Relaxed structures: CaCd

Films of CaCd with (110) faces were cut to different thicknesses. Each has the bulk's composition, and bare surfaces. The in-plane lattice was held at the bulk's, and all atoms relaxed.

The (110) surface of CaCd (Pm-3m), 8.0 Å film, relaxed in PBEsol (VASP):
6
Lattice="3.7693 0 0 0 5.3307 0 0 0 18.3358" pbc="T T F"
Ca 1.885 0 6.471
Cd 0 2.665 6.631
Cd 0 0 9.168
Ca 1.885 2.665 9.168
Cd 0 2.665 11.705
Ca 1.885 0 11.864

The (110) surface of CaCd (Pm-3m), 10.7 Å film, relaxed in PBEsol (VASP):
8
Lattice="3.7693 0 0 0 5.3307 0 0 0 21.0037" pbc="T T F"
Ca 1.885 0 6.372
Cd 0 2.665 6.713
Cd 0 0 8.968
Ca 1.885 2.665 9.255
Ca 1.885 0 11.749
Cd 0 2.665 12.036
Cd 0 0 14.29
Ca 1.885 2.665 14.632

The (110) surface of CaCd (Pm-3m), 13.3 Å film, relaxed in PBEsol (VASP):
10
Lattice="3.7693 0 0 0 5.3307 0 0 0 23.6716" pbc="T T F"
Ca 1.885 0 6.442
Cd 0 2.665 6.685
Cd 0 0 9.085
Ca 1.885 2.665 9.204
Ca 1.885 0 11.836
Cd 0 2.665 11.836
Ca 1.885 2.665 14.468
Cd 0 0 14.587
Cd 0 2.665 16.987
Ca 1.885 0 17.229

The (110) surface of CaCd (Pm-3m), 16.0 Å film, relaxed in PBEsol (VASP):
12
Lattice="3.7693 0 0 0 5.3307 0 0 0 26.3395" pbc="T T F"
Ca 1.885 0 6.397
Cd 0 2.665 6.66
Cd 0 0 9.032
Ca 1.885 2.665 9.208
Ca 1.885 0 11.775
Cd 0 2.665 11.919
Cd 0 0 14.42
Ca 1.885 2.665 14.565
Ca 1.885 0 17.132
Cd 0 2.665 17.307
Cd 0 0 19.679
Ca 1.885 2.665 19.942
